Relaxed structures: PbI2

Biaxial strain was applied to PbI2 in the (0001) plane. Positive strain is tensile. The atoms and the rest of the lattice relaxed, so that the only stress is the imposed one.

PbI2 (P-3m1), relaxed in PBE+D3(BJ) (VASP):
{"group": "P-3m1", "cell": {"a": 4.559, "c": 6.973}, "sites": [["I", "2d", "1/3", "2/3", 0.2709], ["Pb", "1a", 0, 0, 0]]}

PbI2 (P-3m1), relaxed in PBEsol+D3(BJ) (GPAW):
{"group": "P-3m1", "cell": {"a": 4.439, "c": 6.745}, "sites": [["I", "2d", "1/3", "2/3", 0.2801], ["Pb", "1a", 0, 0, 0]]}

PbI2 (P-3m1), -1.2% biaxial strain in the (0001) plane, relaxed in PBE+D3(BJ) (VASP):
{"group": "P-3m1", "cell": {"a": 4.504, "c": 7.056}, "sites": [["I", "2d", "1/3", "2/3", 0.2721], ["Pb", "1a", 0, 0, 0]]}

PbI2 (P-3m1), -1.2% biaxial strain in the (0001) plane, relaxed in PBEsol+D3(BJ) (GPAW):
{"group": "P-3m1", "cell": {"a": 4.386, "c": 6.825}, "sites": [["I", "2d", "1/3", "2/3", 0.2813], ["Pb", "1a", 0, 0, 0]]}

PbI2 (P-3m1), -2.4% biaxial strain in the (0001) plane, relaxed in PBE+D3(BJ) (VASP):
{"group": "P-3m1", "cell": {"a": 4.449, "c": 7.137}, "sites": [["I", "2d", "1/3", "2/3", 0.2733], ["Pb", "1a", 0, 0, 0]]}

PbI2 (P-3m1), -2.4% biaxial strain in the (0001) plane, relaxed in PBEsol+D3(BJ) (GPAW):
{"group": "P-3m1", "cell": {"a": 4.332, "c": 6.905}, "sites": [["I", "2d", "1/3", "2/3", 0.2824], ["Pb", "1a", 0, 0, 0]]}

PbI2 (P-3m1), -3.6% biaxial strain in the (0001) plane, relaxed in PBE+D3(BJ) (VASP):
{"group": "P-3m1", "cell": {"a": 4.395, "c": 7.217}, "sites": [["I", "2d", "1/3", "2/3", 0.2744], ["Pb", "1a", 0, 0, 0]]}

PbI2 (P-3m1), -3.6% biaxial strain in the (0001) plane, relaxed in PBEsol+D3(BJ) (GPAW):
{"group": "P-3m1", "cell": {"a": 4.279, "c": 6.98}, "sites": [["I", "2d", "1/3", "2/3", 0.2837], ["Pb", "1a", 0, 0, 0]]}

PbI2 (P-3m1), -3.6% biaxial strain in the (0001) plane, other dimensions held, relaxed in PBE+D3(BJ) (VASP):
{"group": "P-3m1", "cell": {"a": 4.395, "c": 6.974}, "sites": [["I", "2d", "1/3", "2/3", 0.2808], ["Pb", "1a", 0, 0, 0]]}

PbI2 (P-3m1), -3.6% biaxial strain in the (0001) plane, other dimensions held, relaxed in PBEsol+D3(BJ) (GPAW):
{"group": "P-3m1", "cell": {"a": 4.279, "c": 6.745}, "sites": [["I", "2d", "1/3", "2/3", 0.2892], ["Pb", "1a", 0, 0, 0]]}
